Relaxed structures: C5H5NO3

In C5H5NO3, every O atom was replaced by S, Se or Te. Each began in the structure of C5H5NO3, and the atoms and the lattice relaxed within its symmetry.

C5H5NO3 (P-1), relaxed in r2SCAN+D3(BJ):
{"group": "P-1", "cell": {"a": 4.75, "b": 5.608, "c": 10.16, "alpha": 83.92, "beta": 77.52, "gamma": 77.77}, "sites": [["C", "2i", 0.021, 0.465, 0.741], ["C", "2i", 0.0527, 0.2821, 0.2935], ["C", "2i", 0.1994, 0.451, 0.831], ["C", "2i", 0.2462, 0.1553, 0.3856], ["C", "2i", 0.3549, 0.2497, 0.9098], ["H", "2i", 0.0459, 0.6826, 0.296], ["H", "2i", 0.2433, 0.0959, 0.9245], ["H", "2i", 0.3627, 0.3086, 0.0075], ["H", "2i", 0.4197, 0.8122, 0.1434], ["H", "2i", 0.4814, 0.2109, 0.5055], ["N", "2i", 0.0697, 0.8492, 0.7696], ["O", "2i", 0.2303, 0.6803, 0.8481], ["O", "2i", 0.3031, 0.931, 0.4013], ["O", "2i", 0.3467, 0.3055, 0.4449]]}

C5H5NO3 (P-1), relaxed in rVV10:
{"group": "P-1", "cell": {"a": 4.748, "b": 5.615, "c": 10.184, "alpha": 84.57, "beta": 77.58, "gamma": 78.1}, "sites": [["C", "2i", 0.0225, 0.4644, 0.7413], ["C", "2i", 0.051, 0.2823, 0.2925], ["C", "2i", 0.2018, 0.4502, 0.8317], ["C", "2i", 0.2439, 0.156, 0.3847], ["C", "2i", 0.3578, 0.2486, 0.9098], ["H", "2i", 0.046, 0.684, 0.2964], ["H", "2i", 0.2439, 0.0946, 0.9246], ["H", "2i", 0.368, 0.3082, 0.0079], ["H", "2i", 0.4159, 0.8145, 0.1443], ["H", "2i", 0.4808, 0.2131, 0.5066], ["N", "2i", 0.072, 0.8516, 0.7713], ["O", "2i", 0.2347, 0.6813, 0.8504], ["O", "2i", 0.3006, 0.9301, 0.3997], ["O", "2i", 0.3455, 0.3082, 0.4458]]}

C5H5NS3 (P-1), relaxed in r2SCAN+D3(BJ):
{"group": "P-1", "cell": {"a": 3.843, "b": 6.427, "c": 14.428, "alpha": 80.91, "beta": 83.57, "gamma": 78.12}, "sites": [["C", "2i", 0.0426, 0.3114, 0.259], ["C", "2i", 0.0532, 0.4615, 0.7628], ["C", "2i", 0.1955, 0.195, 0.346], ["C", "2i", 0.197, 0.4032, 0.848], ["C", "2i", 0.3419, 0.1858, 0.8963], ["H", "2i", 0.0243, 0.3456, 0.7187], ["H", "2i", 0.1284, 0.095, 0.9174], ["H", "2i", 0.4204, 0.2091, 0.4885], ["H", "2i", 0.4636, 0.9036, 0.1513], ["H", "2i", 0.4685, 0.1947, 0.9591], ["N", "2i", 0.0214, 0.8011, 0.8053], ["S", "2i", 0.1948, 0.6348, 0.8928], ["S", "2i", 0.2609, 0.9319, 0.3715], ["S", "2i", 0.2897, 0.3639, 0.4182]]}

C5H5NS3 (P-1), relaxed in rVV10:
{"group": "P-1", "cell": {"a": 3.836, "b": 6.423, "c": 14.429, "alpha": 81.35, "beta": 83.56, "gamma": 77.93}, "sites": [["C", "2i", 0.0413, 0.311, 0.2588], ["C", "2i", 0.0568, 0.4606, 0.7628], ["C", "2i", 0.1939, 0.195, 0.3461], ["C", "2i", 0.2001, 0.4017, 0.8484], ["C", "2i", 0.3461, 0.1832, 0.8966], ["H", "2i", 0.0293, 0.3436, 0.718], ["H", "2i", 0.1308, 0.0918, 0.9171], ["H", "2i", 0.4215, 0.2103, 0.4901], ["H", "2i", 0.4551, 0.9076, 0.1511], ["H", "2i", 0.4716, 0.1922, 0.9601], ["N", "2i", 0.0204, 0.8034, 0.8063], ["S", "2i", 0.1956, 0.6354, 0.8949], ["S", "2i", 0.2575, 0.9296, 0.3719], ["S", "2i", 0.2908, 0.366, 0.419]]}

C5H5NTe3 (P-1), relaxed in rVV10:
{"group": "P-1", "cell": {"a": 4.49, "b": 7.252, "c": 13.596, "alpha": 99.6, "beta": 96.75, "gamma": 101.88}, "sites": [["C", "2i", 0.043, 0.2888, 0.841], ["C", "2i", 0.1011, 0.1228, 0.886], ["C", "2i", 0.1702, 0.7186, 0.2405], ["C", "2i", 0.2026, 0.5418, 0.2732], ["C", "2i", 0.4508, 0.5373, 0.3485], ["H", "2i", 0.0188, 0.3033, 0.4989], ["H", "2i", 0.045, 0.0138, 0.1581], ["H", "2i", 0.0565, 0.1394, 0.9647], ["H", "2i", 0.3224, 0.8572, 0.2775], ["H", "2i", 0.3435, 0.1132, 0.8878], ["N", "2i", 0.0038, 0.6249, 0.7719], ["Te", "2i", 0.2705, 0.5782, 0.8963], ["Te", "2i", 0.3068, 0.2041, 0.5506], ["Te", "2i", 0.399, 0.7102, 0.6409]]}
